Relaxed structures: Bi3SbTe6

The amount of Sn in Bi3SbTe6 was varied, by putting it in place of one Bi atom (site 3 of 3) in cells of 30 and 20 atoms. In each cell the atoms and the lattice relaxed.

Bi3SbTe6 (R3m), relaxed in r2SCAN+D3(BJ):
{"group": "R3m", "cell": {"a": 4.365, "c": 62.547}, "sites": [["Bi", "3a", 0, 0, 0.1981], ["Bi", "3a", 0, 0, 0.3009], ["Bi", "3a", 0, 0, 0.6999], ["Sb", "3a", 0, 0, 0.8009], ["Te", "3a", 0, 0, 0.0004], ["Te", "3a", 0, 0, 0.1079], ["Te", "3a", 0, 0, 0.3941], ["Te", "3a", 0, 0, 0.4986], ["Te", "3a", 0, 0, 0.6067], ["Te", "3a", 0, 0, 0.8925]]}

Sn substituting for Bi (site 3 of 3) in Bi3SbTe6 (R3m), 11.1% Sn, relaxed in r2SCAN+D3(BJ):
30
Lattice="-6.5195 3.764 -0.0031 -6.5218 -3.768 -0.0016 -2.1662 1.2507 20.876" pbc="T T T"
Te -8.716 -0.018 0.001
Te -4.345 0.025 0.003
Te -6.493 3.748 -0.001
Bi -6.53 1.247 2.056
Bi -2.16 1.247 2.056
Bi -10.867 1.264 2.055
Te -6.521 -1.257 3.802
Te -8.694 2.508 3.8
Te -4.344 2.508 3.784
Te -8.692 -0.005 6.746
Te -4.344 -0.002 6.748
Te -6.516 3.762 6.744
Sb -10.864 1.25 8.401
Sb -6.517 1.252 8.403
Sb -2.171 1.254 8.403
Te -6.52 -1.263 10.354
Te -8.688 2.51 10.353
Te -4.349 2.511 10.356
Bi -8.694 -0.002 12.411
Bi -4.347 -0.002 12.412
Bi -6.52 3.764 12.426
Te -6.519 1.241 14.156
Te -10.856 1.257 14.154
Te -2.185 1.261 14.158
Te -6.511 -1.328 17.154
Te -8.628 2.534 17.152
Te -4.391 2.535 17.151
Bi -8.684 -0.007 18.826
Bi -4.338 -0.008 18.827
Sn -6.509 3.758 18.872

Sn substituting for Bi (site 3 of 3) in Bi3SbTe6 (R3m), 11.1% Sn, relaxed in PBE+D3(BJ):
30
Lattice="-6.4863 3.7448 -0.0027 -6.5104 -3.7867 -0.0014 -2.1558 1.2447 20.1327" pbc="T T T"
Te -8.676 -0.038 0.016
Te -4.329 0.001 0.017
Bi -10.826 1.239 2.03
Bi -6.511 1.224 2.032
Bi -2.147 1.24 2.037
Te -6.506 -1.268 3.807
Te -8.665 2.482 3.806
Te -4.322 2.495 3.802
Te -8.657 -0.031 6.375
Te -4.325 -0.019 6.376
Te -6.478 3.74 6.367
Sb -10.819 1.224 8.048
Sb -6.494 1.226 8.05
Sb -2.16 1.247 8.048
Te -6.501 -1.274 9.98
Te -8.657 2.48 9.979
Te -4.331 2.5 9.987
Bi -8.67 -0.027 12.027
Bi -4.336 -0.01 12.028
Bi -6.495 3.75 12.048
Te -10.825 1.232 13.791
Te -6.503 1.228 13.792
Te -2.194 1.267 13.813
Te -6.484 -1.336 16.389
Te -8.596 2.496 16.388
Te -4.341 2.506 16.392
Bi -8.647 -0.033 18.094
Bi -4.319 -0.026 18.095
Sn -6.475 3.738 18.132
Te -8.613 4.973 20.126

Sn substituting for Bi (site 3 of 3) in Bi3SbTe6 (R3m), 16.7% Sn, relaxed in r2SCAN+D3(BJ):
20
Lattice="-4.335 0 0 -2.1675 3.7542 0 2.1675 1.2514 -41.6114" pbc="T T T"
Bi 0 2.503 -39.593
Te -2.167 3.754 -37.816
Te -2.167 1.251 -35.019
Sb 0 2.503 -33.355
Te -2.167 3.754 -31.386
Bi -2.167 1.251 -29.328
Te 0 2.503 -27.576
Te -2.167 3.754 -24.584
Bi -2.167 1.251 -22.845
Te -4.335 2.503 -20.78
Bi -2.167 3.754 -18.718
Te -2.167 1.251 -16.977
Te -4.335 2.503 -14.014
Sb -2.167 3.754 -12.343
Te -2.167 1.251 -10.402
Bi -4.335 2.503 -8.319
Te -2.167 3.754 -6.575
Te -2.167 1.251 -3.64
Sn -4.335 2.503 -2.025
Te -2.167 3.754 -0.013

Sn substituting for Bi (site 3 of 3) in Bi3SbTe6 (R3m), 16.7% Sn, relaxed in PBE+D3(BJ):
20
Lattice="-4.3251 0 0 -2.1625 3.7456 0 2.1627 1.2484 -40.3014" pbc="T T T"
Bi 0 2.497 -38.31
Te -2.163 3.746 -36.501
Te -2.163 1.249 -34.004
Sb 0 2.497 -32.324
Te -2.163 3.746 -30.364
Bi -2.163 1.249 -28.321
Te 0 2.497 -26.541
Te -2.162 3.746 -23.943
Bi -2.162 1.248 -22.177
Te -4.325 2.497 -20.122
Bi -2.162 3.746 -18.069
Te -2.162 1.248 -16.3
Te -4.325 2.497 -13.727
Sb -2.162 3.745 -12.033
Te -2.162 1.248 -10.115
Bi -4.325 2.497 -8.029
Te -2.162 3.745 -6.261
Te -2.163 1.249 -3.675
Sn -4.325 2.497 -2.029
Te -2.163 3.746 -0.019
